Computed properties of SrMgO2 (P3121)

SrMgO2 was modelled from BaZnO2 (P3121) by replacing Zn by Mg, then replacing Ba by Sr.

Structure relaxed by r2SCAN in our DFT code. Relaxed separately: the hybrid HSE06 (our DFT code), PBEsol (our DFT code) and the machine-learned potential SevenNet-0.

Computing times, on virtual CPUs of a shared AMD EPYC server
Method | k-points | One run
r2SCAN (our DFT code) | 5×5×4 | 34 s on 1 CPU
PBEsol (our DFT code) | 5×5×4 | 23 s on 1 CPU
r2SCAN+D3(BJ)-ATM (our DFT code) | 5×5×4 | 25 s on 1 CPU
DSH (VASP) | 3×3×2 | not given
HSE06 (our DFT code) | 3×3×3 | 77 s on 1 CPU
SevenNet-0 | n/a | under 1 s on 1 CPU
One run is the wall time to compute the 12-atom cell from scratch, at fixed geometry with those k-points, plus any analysis of its bands, orbitals and charges, which differs between methods. One run of DSH (VASP) leaves out the run for its permittivity. Semilocal runs correct the energies, forces and stresses of HSE06 (our DFT code) for a coarse k-mesh, and a single run's time leaves them out.

The HSE06 k-mesh is coarse, which can put its gap about 0.05 eV off.

Property | r2SCAN | HSE06 | PBEsol | SevenNet-0
Band gap (eV) | 3.87 | 4.81 | 3.22 | n/a
Formation energy (eV/atom) | −2.849 | −2.667 | −2.661 | −2.641
Volume per atom (Å³) | 15.30 | 15.28 | 15.17 | 15.83
Mean static permittivity | 11.2 | n/a | 12.7 | n/a
Bulk modulus (GPa) | n/a | 94 | 92 | 83
Harmonic-mean electron mass (m_e) | 0.411 | 0.402 | 0.381 | n/a
Harmonic-mean hole mass (m_e) | 3.31 | n/a | 3.23 | n/a

In r2SCAN the gap is indirect; the valence edge is mainly O p; the conduction edge is mainly Sr s and O s. The hybrid DSH in the program VASP disagrees on the band gap, giving 6.60 eV.

At 0 K, r2SCAN finds no imaginary vibration at the zone centre.

The crystal is trigonal (P3121). Its primitive cell in POSCAR format:
SrMgO2
1.0
5.6929 0 0
-2.8465 4.9302 0
0 0 6.5404
O Mg Sr
6 3 3
Direct
0.1031 0.6863 0.9478
0.3137 0.4168 0.2811
0.5832 0.8969 0.6144
0.6863 0.1031 0.0522
0.4168 0.3137 0.7189
0.8969 0.5832 0.3856
0.4134 0 0.8333
0 0.4134 0.1667
0.5866 0.5866 0.5
0.3476 0 0.3333
0 0.3476 0.6667
0.6524 0.6524 0

Sr has 4 O at 2.50 to 2.51 Å; Mg has 4 O at 1.93 to 1.97 Å.